Relaxed structures: Sn2S2SeTe

In Sn2S2SeTe, every Sn atom was replaced by Ti, Ge or Mo. Each began in the structure of Sn2S2SeTe, and the atoms and the lattice relaxed within its symmetry.

Sn2S2SeTe (P3m1), relaxed in rVV10 (our DFT code):
{"group": "P3m1", "cell": {"a": 3.885, "c": 12.277}, "sites": [["S", "1a", 0, 0, 0.3538], ["S", "1c", "2/3", "1/3", 0.1373], ["Se", "1a", 0, 0, 0.8857], ["Sn", "1b", "1/3", "2/3", 0.0187], ["Sn", "1b", "1/3", "2/3", 0.4719], ["Te", "1c", "2/3", "1/3", 0.6326]]}

Sn2S2SeTe (P3m1), relaxed in optB88-vdW (CP2K):
{"group": "P3m1", "cell": {"a": 3.923, "c": 12.147}, "sites": [["S", "1a", 0, 0, 0.3506], ["S", "1c", "2/3", "1/3", 0.141], ["Se", "1a", 0, 0, 0.8884], ["Sn", "1b", "1/3", "2/3", 0.0217], ["Sn", "1b", "1/3", "2/3", 0.4705], ["Te", "1c", "2/3", "1/3", 0.6278]]}

Ti2S2SeTe (P3m1), relaxed in rVV10 (our DFT code):
{"group": "P3m1", "cell": {"a": 3.563, "c": 12.307}, "sites": [["S", "1a", 0, 0, 0.3657], ["S", "1c", "2/3", "1/3", 0.1293], ["Se", "1a", 0, 0, 0.8912], ["Te", "1c", "2/3", "1/3", 0.6246], ["Ti", "1b", "1/3", "2/3", 0.022], ["Ti", "1b", "1/3", "2/3", 0.4672]]}

Ti2S2SeTe (P3m1), relaxed in optB88-vdW (CP2K):
{"group": "P3m1", "cell": {"a": 3.556, "c": 12.363}, "sites": [["S", "1a", 0, 0, 0.3654], ["S", "1c", "2/3", "1/3", 0.1298], ["Se", "1a", 0, 0, 0.894], ["Te", "1c", "2/3", "1/3", 0.6211], ["Ti", "1b", "1/3", "2/3", 0.0234], ["Ti", "1b", "1/3", "2/3", 0.4662]]}

Ge2S2SeTe (P3m1), relaxed in rVV10 (our DFT code):
{"group": "P3m1", "cell": {"a": 3.572, "c": 12.738}, "sites": [["Ge", "1b", "1/3", "2/3", 0.0184], ["Ge", "1b", "1/3", "2/3", 0.4564], ["S", "1a", 0, 0, 0.3518], ["S", "1c", "2/3", "1/3", 0.1284], ["Se", "1a", 0, 0, 0.8948], ["Te", "1c", "2/3", "1/3", 0.6502]]}

Ge2S2SeTe (P3m1), relaxed in r2SCAN+rVV10 (our DFT code):
{"group": "P3m1", "cell": {"a": 3.496, "c": 12.736}, "sites": [["Ge", "1b", "1/3", "2/3", 0.0167], ["Ge", "1b", "1/3", "2/3", 0.4634], ["S", "1a", 0, 0, 0.3603], ["S", "1c", "2/3", "1/3", 0.1241], ["Se", "1a", 0, 0, 0.8975], ["Te", "1c", "2/3", "1/3", 0.6379]]}

Ge2S2SeTe (P3m1), relaxed in optB88-vdW (CP2K):
{"group": "P3m1", "cell": {"a": 3.574, "c": 12.794}, "sites": [["Ge", "1b", "1/3", "2/3", 0.0205], ["Ge", "1b", "1/3", "2/3", 0.4534], ["S", "1a", 0, 0, 0.3492], ["S", "1c", "2/3", "1/3", 0.1301], ["Se", "1a", 0, 0, 0.8982], ["Te", "1c", "2/3", "1/3", 0.6485]]}

Mo2S2SeTe (P3m1), unstable to distortion according to a learned potential, relaxed in rVV10 (our DFT code):
{"group": "P3m1", "cell": {"a": 3.351, "c": 12.976}, "sites": [["Mo", "1b", "1/3", "2/3", 0.025], ["Mo", "1b", "1/3", "2/3", 0.4665], ["S", "1a", 0, 0, 0.3534], ["S", "1c", "2/3", "1/3", 0.1405], ["Se", "1a", 0, 0, 0.8908], ["Te", "1c", "2/3", "1/3", 0.6238]]}

Mo2S2SeTe (P3m1), unstable to distortion according to a learned potential, relaxed in optB88-vdW (CP2K):
{"group": "P3m1", "cell": {"a": 3.375, "c": 12.926}, "sites": [["Mo", "1b", "1/3", "2/3", 0.0252], ["Mo", "1b", "1/3", "2/3", 0.4663], ["S", "1a", 0, 0, 0.354], ["S", "1c", "2/3", "1/3", 0.1398], ["Se", "1a", 0, 0, 0.892], ["Te", "1c", "2/3", "1/3", 0.6228]]}

Ge2S2SeTe (P3m1), held on the lattice of Sn2S2SeTe, relaxed in rVV10 (our DFT code):
{"group": "P3m1", "cell": {"a": 3.885, "c": 12.278}, "sites": [["Ge", "1b", "1/3", "2/3", 0.023], ["Ge", "1b", "1/3", "2/3", 0.4529], ["S", "1a", 0, 0, 0.3498], ["S", "1c", "2/3", "1/3", 0.1335], ["Se", "1a", 0, 0, 0.9004], ["Te", "1c", "2/3", "1/3", 0.6404]]}

Ge2S2SeTe (P3m1), held on the lattice of Sn2S2SeTe, relaxed in r2SCAN+rVV10 (our DFT code):
{"group": "P3m1", "cell": {"a": 3.804, "c": 12.503}, "sites": [["Ge", "1b", "1/3", "2/3", 0.0208], ["Ge", "1b", "1/3", "2/3", 0.4696], ["S", "1a", 0, 0, 0.3662], ["S", "1c", "2/3", "1/3", 0.1248], ["Se", "1a", 0, 0, 0.906], ["Te", "1c", "2/3", "1/3", 0.6126]]}
